Relaxed structures: TaMn2

In TaMn2, one Mn atom in 24 (site 1 of 2) was replaced by Mg or Cu. All runs used one cell of 36 atoms, in which the atoms and the lattice relaxed.

Mg substituting for Mn (site 1 of 2) in TaMn2 (P63/mmc), 1 in 24, spin-polarized, relaxed in PBEsol:
{"group": "P-31m", "cell": {"a": 8.245, "c": 7.858}, "sites": [["Mg", "1a", 0, 0, 0], ["Mn", "1b", 0, 0, 0.5], ["Mn", "2c", "1/3", "2/3", 0], ["Mn", "2d", "1/3", "2/3", 0.5], ["Mn", "6k", 0, 0.1763, 0.7417], ["Mn", "12l", 0.1622, 0.4955, 0.7509], ["Ta", "6k", 0, 0.3348, 0.4389], ["Ta", "6k", 0, 0.337, 0.0676]]}
